Relaxed structures: LaFeO3

In LaFeO3, every Fe atom was replaced by Al or Ti. Each began in the structure of LaFeO3, and the atoms and the lattice relaxed within its symmetry.

LaFeO3 (Pm-3m), spin-polarized, unstable to distortion according to a learned potential, relaxed in SCAN (VASP):
{"group": "Pm-3m", "cell": {"a": 3.884}, "sites": [["Fe", "1b", 0.5, 0.5, 0.5], ["La", "1a", 0, 0, 0], ["O", "3c", 0, 0.5, 0.5]]}

LaTiO3 (Pm-3m), unstable to distortion according to a learned potential, relaxed in SCAN (VASP):
{"group": "Pm-3m", "cell": {"a": 3.934}, "sites": [["La", "1a", 0, 0, 0], ["O", "3c", 0, 0.5, 0.5], ["Ti", "1b", 0.5, 0.5, 0.5]]}

LaAlO3 (Pm-3m), held on the lattice of LaFeO3, relaxed in r2SCAN (VASP):
{"group": "Pm-3m", "cell": {"a": 3.892}, "sites": [["Al", "1b", 0.5, 0.5, 0.5], ["La", "1a", 0, 0, 0], ["O", "3c", 0, 0.5, 0.5]]}

LaAlO3 (Pm-3m), held on the lattice of LaFeO3, relaxed in SCAN (VASP):
{"group": "Pm-3m", "cell": {"a": 3.884}, "sites": [["Al", "1b", 0.5, 0.5, 0.5], ["La", "1a", 0, 0, 0], ["O", "3c", 0, 0.5, 0.5]]}
